Relaxed structures: KNa2

One point defect at a time was put into KNa2: Na-on-K antisite; Na interstitial. The perfect cell has 36 atoms. Its lattice was held, and the atoms relaxed.

KNa2 (P63/mmc), relaxed in r2SCAN (our DFT code):
{"group": "P6_3/mmc", "cell": {"a": 7.456, "c": 12.299}, "sites": [["K", "4f", "1/3", "2/3", 0.0624], ["Na", "2a", 0, 0, 0], ["Na", "6h", 0.1671, 0.3342, 0.75]]}

KNa2 (P63/mmc), relaxed in BLYP (SIESTA):
{"group": "P6_3/mmc", "cell": {"a": 7.357, "c": 12.206}, "sites": [["K", "4f", "1/3", "2/3", 0.0626], ["Na", "2a", 0, 0, 0], ["Na", "6h", 0.1675, 0.3351, 0.75]]}

A neutral Na-on-K antisite in KNa2 (P63/mmc), 36-atom cell, relaxed in r2SCAN (our DFT code):
{"group": "P31m", "cell": {"a": 12.915, "c": 12.299}, "sites": [["K", "1a", 0, 0, 0.5678], ["K", "2b", "1/3", "2/3", 0.5642], ["K", "2b", "1/3", "2/3", 0.9378], ["K", "3c", 0, 0.6672, 0.4373], ["K", "3c", 0, 0.672, 0.0599], ["Na", "1a", 0, 0, 0.9387], ["Na", "3c", 0, 0.1645, 0.2453], ["Na", "3c", 0, 0.3287, 0.9996], ["Na", "3c", 0, 0.3322, 0.4994], ["Na", "3c", 0, 0.4999, 0.7501], ["Na", "6d", 0.1635, 0.8352, 0.7531], ["Na", "6d", 0.1663, 0.5007, 0.2493]]}

A neutral Na-on-K antisite in KNa2 (P63/mmc), 36-atom cell, relaxed in PBEsol (our DFT code):
{"group": "P31m", "cell": {"a": 12.68, "c": 12.084}, "sites": [["K", "1a", 0, 0, 0.568], ["K", "2b", "1/3", "2/3", 0.564], ["K", "2b", "1/3", "2/3", 0.9378], ["K", "3c", 0, 0.667, 0.4372], ["K", "3c", 0, 0.6722, 0.06], ["Na", "1a", 0, 0, 0.9384], ["Na", "3c", 0, 0.1643, 0.2459], ["Na", "3c", 0, 0.3291, 0.9995], ["Na", "3c", 0, 0.3323, 0.4996], ["Na", "3c", 0, 0.5005, 0.7503], ["Na", "6d", 0.1634, 0.8346, 0.7528], ["Na", "6d", 0.1669, 0.501, 0.2493]]}

A neutral Na-on-K antisite in KNa2 (P63/mmc), 36-atom cell, relaxed in BLYP (SIESTA):
{"group": "P31m", "cell": {"a": 12.743, "c": 12.206}, "sites": [["K", "1a", 0, 0, 0.5686], ["K", "2b", "1/3", "2/3", 0.5633], ["K", "2b", "1/3", "2/3", 0.938], ["K", "3c", 0, 0.6668, 0.4368], ["K", "3c", 0, 0.6727, 0.0599], ["Na", "1a", 0, 0, 0.9369], ["Na", "3c", 0, 0.1644, 0.2473], ["Na", "3c", 0, 0.3299, 0.9995], ["Na", "3c", 0, 0.3328, 0.5], ["Na", "3c", 0, 0.5009, 0.7506], ["Na", "6d", 0.1641, 0.8336, 0.7523], ["Na", "6d", 0.1672, 0.5004, 0.2493]]}

A neutral Na interstitial in KNa2 (P63/mmc), 36-atom cell, relaxed in r2SCAN (our DFT code):
{"group": "Amm2", "cell": {"a": 12.299, "b": 22.369, "c": 12.915}, "sites": [["K", "4c", 0.2261, 0, 0.296], ["K", "4c", 0.3159, 0, 0.9813], ["K", "8f", 0.1932, 0.1711, 0.8428], ["K", "8f", 0.3098, 0.1627, 0.4997], ["Na", "2a", 0, 0, 0.4596], ["Na", "2a", 0, 0, 0.8394], ["Na", "2b", 0.5, 0, 0.4923], ["Na", "4c", 0.2401, 0, 0.6544], ["Na", "4d", 0, 0.0812, 0.0883], ["Na", "4d", 0, 0.1052, 0.6267], ["Na", "4d", 0, 0.1586, 0.3449], ["Na", "4d", 0, 0.2426, 0.088], ["Na", "4e", 0.5, 0.0834, 0.7421], ["Na", "4e", 0.5, 0.0867, 0.2401], ["Na", "4e", 0.5, 0.1684, 0.9964], ["Na", "4e", 0.5, 0.2491, 0.748], ["Na", "8f", 0.2507, 0.1694, 0.1658]]}

A neutral Na interstitial in KNa2 (P63/mmc), 36-atom cell, relaxed in PBEsol (our DFT code):
{"group": "Amm2", "cell": {"a": 12.084, "b": 21.962, "c": 12.68}, "sites": [["K", "4c", 0.2266, 0, 0.2952], ["K", "4c", 0.3162, 0, 0.9805], ["K", "8f", 0.1931, 0.1713, 0.8429], ["K", "8f", 0.3098, 0.1626, 0.4998], ["Na", "2a", 0, 0, 0.4595], ["Na", "2a", 0, 0, 0.8409], ["Na", "2b", 0.5, 0, 0.4915], ["Na", "4c", 0.2406, 0, 0.6548], ["Na", "4d", 0, 0.0812, 0.0881], ["Na", "4d", 0, 0.1054, 0.6281], ["Na", "4d", 0, 0.1586, 0.3456], ["Na", "4d", 0, 0.2428, 0.0876], ["Na", "4e", 0.5, 0.0836, 0.742], ["Na", "4e", 0.5, 0.0865, 0.2398], ["Na", "4e", 0.5, 0.1685, 0.9955], ["Na", "4e", 0.5, 0.2489, 0.748], ["Na", "8f", 0.2507, 0.1694, 0.1658]]}

A neutral Na interstitial in KNa2 (P63/mmc), 36-atom cell, relaxed in BLYP (SIESTA):
{"group": "Amm2", "cell": {"a": 12.206, "b": 22.071, "c": 12.743}, "sites": [["K", "4c", 0.2255, 0, 0.2993], ["K", "4c", 0.3156, 0, 0.9829], ["K", "8f", 0.1927, 0.1713, 0.8408], ["K", "8f", 0.3097, 0.1634, 0.5003], ["Na", "2a", 0, 0, 0.464], ["Na", "2a", 0, 0, 0.8382], ["Na", "2b", 0.5, 0, 0.4935], ["Na", "4c", 0.2401, 0, 0.6567], ["Na", "4d", 0, 0.081, 0.0847], ["Na", "4d", 0, 0.1066, 0.6251], ["Na", "4d", 0, 0.1584, 0.3444], ["Na", "4d", 0, 0.2425, 0.088], ["Na", "4e", 0.5, 0.0835, 0.743], ["Na", "4e", 0.5, 0.0863, 0.2414], ["Na", "4e", 0.5, 0.1684, 0.9949], ["Na", "4e", 0.5, 0.2486, 0.7478], ["Na", "8f", 0.2513, 0.1681, 0.1651]]}
